Relaxed structures: SnGePb4

Hydrostatic pressure was applied to SnGePb4. The atoms and the lattice relaxed at each pressure.

SnGePb4 (P3m1), at 0.5 GPa, relaxed in r2SCAN:
{"group": "P3m1", "cell": {"a": 4.689, "c": 11.66}, "sites": [["Ge", "1b", "1/3", "2/3", 0.9136], ["Pb", "1a", 0, 0, 0.2488], ["Pb", "1a", 0, 0, 0.5045], ["Pb", "1b", "1/3", "2/3", 0.1471], ["Pb", "1c", "2/3", "1/3", 0.8438], ["Sn", "1c", "2/3", "1/3", 0.5922]]}

SnGePb4 (P3m1), at 1 GPa, relaxed in r2SCAN:
{"group": "P3m1", "cell": {"a": 4.666, "c": 11.617}, "sites": [["Ge", "1b", "1/3", "2/3", 0.9135], ["Pb", "1a", 0, 0, 0.249], ["Pb", "1a", 0, 0, 0.5044], ["Pb", "1b", "1/3", "2/3", 0.147], ["Pb", "1c", "2/3", "1/3", 0.8438], ["Sn", "1c", "2/3", "1/3", 0.5924]]}

SnGePb4 (P3m1), at 1.5 GPa, relaxed in r2SCAN:
{"group": "P3m1", "cell": {"a": 4.645, "c": 11.578}, "sites": [["Ge", "1b", "1/3", "2/3", 0.9134], ["Pb", "1a", 0, 0, 0.2491], ["Pb", "1a", 0, 0, 0.5042], ["Pb", "1b", "1/3", "2/3", 0.1468], ["Pb", "1c", "2/3", "1/3", 0.8438], ["Sn", "1c", "2/3", "1/3", 0.5926]]}
